Orthorhombic GaIn3AlN5 from first principles

GaIn3AlN5 was built from ScIn3AlN5 (Imm2; itself made from InN by substitution) by replacing Sc by Ga.

How was it computed?
HSE06: hybrid DFT (our DFT code), gave the structure
r2SCAN: meta-GGA DFT (our DFT code), relaxed for itself
SevenNet-l3i5: machine-learned potential, relaxed for itself

Computing times, on virtual CPUs of a shared AMD EPYC server
Method | k-points | One run
HSE06 (our DFT code) | 6×6×6 | 1.9 min on 4 CPUs
r2SCAN (our DFT code) | 7×7×7 | 98 s on 1 CPU
mBJ (VASP) | 7×7×7 | not given
mTASK (VASP) | 7×7×7 | not given
DD-PBE0 (our DFT code) | 4×4×4 | 75 s on 1 CPU
SevenNet-l3i5 | n/a | under 1 s on 1 CPU
One run is the wall time to compute the 10-atom cell from scratch, at fixed geometry with those k-points, plus any analysis of its bands, orbitals and charges, which differs between methods. One run of DD-PBE0 (our DFT code) leaves out the run for its permittivity. Semilocal runs correct the energies, forces and stresses of HSE06 (our DFT code) for a coarse k-mesh, and a single run's time leaves them out.

The hardness isn't simulated, but is estimated as 0.151 times the shear modulus, by Teter's empirical rule. In tests on known covalent crystals, that was typically within 20% of the measured hardness, and at times 50% off. It leaves out the hardening of real samples by alloying, dopants and other defects.

Where are the atoms?
data_GaIn3AlN5
_symmetry_space_group_name_H-M 'Imm2'
_symmetry_Int_Tables_number 44
_cell_length_a 3.359
_cell_length_b 3.36
_cell_length_c 23.87
_cell_angle_alpha 90
_cell_angle_beta 90
_cell_angle_gamma 90
loop_
_atom_site_label
_atom_site_fract_x
_atom_site_fract_y
_atom_site_fract_z
N1 0 0.5 0.3649
N2 0.5 0 0.2544
N3 0 0.5 0.1441
N4 0.5 0 0.0332
N5 0.5 0 0.4533
Al1 0 0 0.9933
Ga1 0 0 0.409
In1 0 0 0.8096
In2 0 0 0.1993
In3 0 0 0.5889

What does the calculation predict?
Property | HSE06 | r2SCAN | SevenNet-l3i5
Band gap (eV) | 1.36 | 0.65 | n/a
Formation energy (eV/atom) | −0.300 | −0.446 | −0.300
Volume per atom (Å³) | 13.47 | 13.55 | 14.00
Bulk modulus (GPa) | 165 | 162 | 144
Vickers hardness estimate (GPa) | 11.6 | 11.1 | 9.4
Harmonic-mean electron mass (m_e) | 0.139 | 0.097 | n/a

In HSE06 the gap is direct.

What is known of its stability?
At 0 K, PBEsol in our DFT code finds no imaginary vibration at the zone centre.